Relaxed structures: LiMn2InTe4

One point defect at a time was put into LiMn2InTe4: Mn vacancy; In-on-Mn antisite. The perfect cell has 32 atoms. Its lattice was held, and the atoms relaxed.

LiMn2InTe4 (I-42m), spin-polarized, relaxed in r2SCAN (VASP):
{"group": "I-42m", "cell": {"a": 6.386, "c": 12.671}, "sites": [["In", "2b", 0, 0, 0.5], ["Li", "2a", 0, 0, 0], ["Mn", "4d", 0, 0.5, 0.25], ["Te", "8i", 0.2466, 0.2466, 0.8715]]}

A neutral Mn vacancy in LiMn2InTe4 (I-42m), 32-atom cell, spin-polarized, relaxed in r2SCAN (VASP):
{"group": "I-4", "cell": {"a": 9.031, "c": 25.342}, "sites": [["In", "8g", 0.2421, 0.2547, 0.3767], ["Li", "8g", 0.2441, 0.2493, 0.6234], ["Mn", "2a", 0, 0, 0], ["Mn", "2c", 0, 0.5, 0.25], ["Mn", "2d", 0, 0.5, 0.75], ["Mn", "4e", 0, 0, 0.2497], ["Mn", "4f", 0, 0.5, 0.0004], ["Te", "8g", 0.0003, 0.2507, 0.9392], ["Te", "8g", 0.0017, 0.7514, 0.6889], ["Te", "8g", 0.0049, 0.7497, 0.4438], ["Te", "8g", 0.0074, 0.2502, 0.1885]]}

A neutral Mn vacancy in LiMn2InTe4 (I-42m), 32-atom cell, spin-polarized, relaxed in PBE (GPAW):
{"group": "I-4", "cell": {"a": 9.001, "c": 25.364}, "sites": [["In", "8g", 0.2407, 0.2542, 0.3769], ["Li", "8g", 0.246, 0.2491, 0.623], ["Mn", "2a", 0, 0, 0], ["Mn", "2c", 0, 0.5, 0.25], ["Mn", "2d", 0, 0.5, 0.75], ["Mn", "4e", 0, 0, 0.2496], ["Mn", "4f", 0, 0.5, 0.0019], ["Te", "8g", 0.0003, 0.2485, 0.6901], ["Te", "8g", 0.0004, 0.2523, 0.9415], ["Te", "8g", 0.0063, 0.7493, 0.4456], ["Te", "8g", 0.0078, 0.2499, 0.1898]]}

A neutral In-on-Mn antisite in LiMn2InTe4 (I-42m), 32-atom cell, spin-polarized, relaxed in r2SCAN (VASP):
{"group": "I-4", "cell": {"a": 9.031, "c": 25.342}, "sites": [["In", "2b", 0, 0, 0.5], ["In", "8g", 0.2465, 0.7529, 0.1266], ["Li", "8g", 0.2431, 0.7518, 0.8741], ["Mn", "2a", 0, 0, 0], ["Mn", "2c", 0, 0.5, 0.25], ["Mn", "2d", 0, 0.5, 0.75], ["Mn", "4e", 0, 0, 0.2522], ["Mn", "4f", 0, 0.5, 0.5012], ["Te", "8g", 0.0022, 0.7509, 0.9395], ["Te", "8g", 0.0038, 0.2516, 0.6887], ["Te", "8g", 0.0058, 0.2476, 0.1911], ["Te", "8g", 0.0063, 0.7347, 0.4353]]}

A neutral In-on-Mn antisite in LiMn2InTe4 (I-42m), 32-atom cell, spin-polarized, relaxed in PBE (GPAW):
{"group": "I-4", "cell": {"a": 9.001, "c": 25.364}, "sites": [["In", "2b", 0, 0, 0.5], ["In", "8g", 0.2472, 0.2472, 0.8734], ["Li", "8g", 0.242, 0.7502, 0.8734], ["Mn", "2a", 0, 0, 0], ["Mn", "2c", 0, 0.5, 0.25], ["Mn", "2d", 0, 0.5, 0.75], ["Mn", "4e", 0, 0, 0.2514], ["Mn", "4f", 0, 0.5, 0.5015], ["Te", "8g", 0.0031, 0.7511, 0.9407], ["Te", "8g", 0.0043, 0.2511, 0.6907], ["Te", "8g", 0.0066, 0.2486, 0.1922], ["Te", "8g", 0.0087, 0.7329, 0.4361]]}
